Crystal record: Ti3TaNb2GeSi2 (Amm2)

Ti3TaNb2GeSi2 was modelled from Ti3Nb3GeSi2 (P-62m) by replacing 33.3% of the Nb by Ta in an ordered pattern.

Method
r2SCAN: meta-GGA DFT (our DFT code), gave the structure
HSE06: hybrid DFT (our DFT code), relaxed for itself
HISS+SOC: hybrid DFT (our DFT code), relaxed for itself

Computing times, on virtual CPUs of a shared AMD EPYC server
Method | k-points | One run
r2SCAN (our DFT code) | 5×5×9 | 75 s on 1 CPU
r2SCAN (VASP) | 5×5×9 | not given
r2SCAN+SOC (VASP) | 5×5×9 | not given
HISS+SOC (our DFT code) | 5×5×9 | 3.8 min on 16 CPUs
HSE06 (our DFT code) | 5×5×9 | 89 s on 4 CPUs
One run is the wall time to compute the 9-atom cell from scratch, at fixed geometry with those k-points, plus any analysis of its bands, orbitals and charges, which differs between methods.

HSE06 tends to make a metal's bands too wide and its moments too large, so a GGA is often nearer to measurement. HISS+SOC tends to make a metal's bands too wide and its moments too large, so a GGA is often nearer to measurement. HISS is a doubly range-separated hybrid on PBE, with exact exchange only at middle range. The density of states is a broadened average over interpolated bands, and can be 20% or more from the value at the Fermi level itself. The k-mesh alone can make changes of about 3% in the density of states, so its trend here is hardly resolved.

Properties
Property | r2SCAN | HSE06 | HISS+SOC
Formation energy (eV/atom) | −0.666 | −0.716 | n/a
Volume per atom (Å³) | 15.99 | 15.84 | 15.69
Bulk modulus (GPa) | 178 | 185 | n/a
Density of states within 0.4 eV of E_F (states/eV per atom) | 0.74 | 0.53 | 0.49
Shear modulus (GPa) | 92 | 97 | n/a

It has no band gap in r2SCAN, and the states at the Fermi level are mainly Ti d. It has none in HISS+SOC or HSE06 either. VdW-DF2 in the program VASP disagrees on the formation energy, giving −0.402 eV/atom.

Stability
At 0 K, PBEsol in our DFT code finds no imaginary vibration at the zone centre.

Structure
data_Ti3TaNb2GeSi2
_symmetry_space_group_name_H-M 'Amm2'
_symmetry_Int_Tables_number 38
_cell_length_a 3.553
_cell_length_b 11.828
_cell_length_c 6.849
_cell_angle_alpha 90
_cell_angle_beta 90
_cell_angle_gamma 90
loop_
_atom_site_label
_atom_site_fract_x
_atom_site_fract_y
_atom_site_fract_z
Si1 0 0.3342 0.0003
Ti1 0 0 0.2565
Ti2 0 0.3708 0.3707
Ge1 0.5 0 0.9989
Ta1 0.5 0 0.5838
Nb1 0.5 0.2089 0.2094